Crystal record: NbPtZn (Cmcm)

This crystal was built from NbIrZn (Cmcm) by replacing Ir by Pt.

We optimised the atoms and lattice with plane-wave PBEsol, keeping the symmetry. For comparison we relaxed it with the machine-learned potential MACE-MPA-0.

Computing times, on virtual CPUs of a shared Intel Xeon server
Method | k-points | One run
PBEsol | 10×10×8 | 2.2 min on 1 CPU
HSE06 | 8×8×7 | 1.8 min on 6 CPUs
MACE-MPA-0 | n/a | under 1 s on 1 CPU
One run is the wall time to compute the 6-atom cell from scratch, at fixed geometry with those k-points, plus any analysis of its bands, orbitals and charges, which differs between methods.

A machine-learned potential finds that this structure, once disturbed, distorts and gains at least 10 meV per atom. The plasma energy is the unscreened one, from the bands' slopes on the Fermi surface, which was sampled on a fine grid of its own, and not on the k-mesh. It is not the plasmon's energy, which is shifted by transitions between bands. Among metals that have been measured, Drude fits to optical data mostly come within 10% of such values for simple and noble metals. They are up to about 40% lower for transition metals and their compounds, and lower still for strongly correlated ones. The mean over directions is a root mean square. Spin-orbit coupling can matter with Pt: in tests on metals with 5d elements, it lowered the plasma energy by 5% typically and 17% at most. The product ρλ of resistivity and mean free path follows from the Fermi surface alone, which was sampled on a fine grid of its own, and not on the k-mesh. It assumes one mean free path λ for all electrons, and gives neither ρ nor λ by itself. The smaller it is, the less resistivity a thin film's or wire's surfaces add. As a guide to real films it is rough: among metals that have been measured, fits to resistivity against thickness match it for some, and are larger for most, at times tenfold. The mean over directions is a harmonic one. Spin-orbit coupling can matter with Pt: in tests on W and Pt, it raised ρλ by 10 to 25%.

Formation energy (eV/atom): PBEsol gives −0.402, MACE-MPA-0 gives −0.440
Volume per atom (Å³): PBEsol gives 15.80, MACE-MPA-0 gives 16.37
Drude plasma energy (mean over directions), in eV: PBEsol gives 4.04
Resistivity times mean free path, ρλ (mean over directions), in 10⁻¹⁶ Ω m²: PBEsol gives 13.4

It has no band gap in PBEsol. r2SCAN in a DFT program has no result, as it relaxes the crystal to another structure.

At 0 K, PBEsol finds no imaginary vibration at the zone centre. The hybrid HSE06 in a DFT program relaxes the crystal into a higher symmetry, or very nearly so.

The crystal is orthorhombic (Cmcm). Its primitive cell in extended XYZ format, in Å:
6
Lattice="2.1149 -4.2348 0 2.1149 4.2348 0 0 0 5.2926" pbc="T T T"
Zn 0 0 0
Zn 0 0 2.646
Nb 2.115 -1.647 1.323
Nb 2.115 1.647 3.969
Pt 2.115 1.068 1.323
Pt 2.115 -1.068 3.969